Tetragonal Sc4IrCu3 from first principles

Sc4IrCu3 was built from Sc4CoCu3 (P4/mmm) by replacing Co by Ir.

How was it computed?
Our DFT code relaxed the cell in r2SCAN, with our DFT code's soft PAW datasets, plane waves to 500 eV, Gaussian smearing of 0.1 eV. That geometry also served for PBEsol+SOC (VASP). A copy was also relaxed with the hybrid HSE06 (our DFT code) and PBEsol (our DFT code).

Computing times, on virtual CPUs of a shared AMD EPYC server
Method | k-points | One run
r2SCAN (our DFT code) | 12×12×3 | 62 s on 1 CPU
PBEsol (our DFT code) | 12×12×3 | 42 s on 1 CPU
PBEsol+SOC (VASP) | 12×12×3 | not given
r2SCAN+rVV10 (our DFT code) | 12×12×3 | 57 s on 2 CPUs
HSE06 (our DFT code) | 10×10×3 | 45 s on 8 CPUs
One run is the wall time to compute the 8-atom cell from scratch, at fixed geometry with those k-points, plus any analysis of its bands, orbitals and charges, which differs between methods.

HSE06 tends to make a metal's bands too wide and its moments too large, so a GGA is often nearer to measurement. The density of states is a broadened average over interpolated bands, and can be 20% or more from the value at the Fermi level itself.

What does the calculation predict?
Property | r2SCAN | HSE06 | PBEsol | PBEsol+SOC
Formation energy (eV/atom) | −0.503 | −0.519 | −0.455 | n/a
Volume per atom (Å³) | 16.85 | 17.15 | 16.44 | n/a
Bulk modulus (GPa) | 110 | 105 | 113 | n/a
Density of states at E_F (states/eV per atom) | 0.66 | 0.55 | 0.73 | 0.76
Shear modulus (GPa) | 45 | 53 | 43 | n/a
Debye temperature from elasticity (K) | 331 | 358 | 324 | n/a
Highest phonon at Γ (cm⁻¹) | n/a | 299 | n/a | n/a

It has no band gap in r2SCAN. It has none in HSE06 either.

What is known of its stability?
At 0 K, PBEsol finds no imaginary vibration at the zone centre.

Where are the atoms?
The crystal is tetragonal (P4/mmm). Its primitive cell in extended XYZ format, in Å:
8
Lattice="-3.2146 0 0 0 -3.2146 0 0 0 13.0417" pbc="T T T"
Sc 0 0 1.621
Sc 0 0 11.421
Sc 0 0 4.89
Sc 0 0 8.152
Ir -1.607 -1.607 0
Cu -1.607 -1.607 6.521
Cu -1.607 -1.607 3.274
Cu -1.607 -1.607 9.768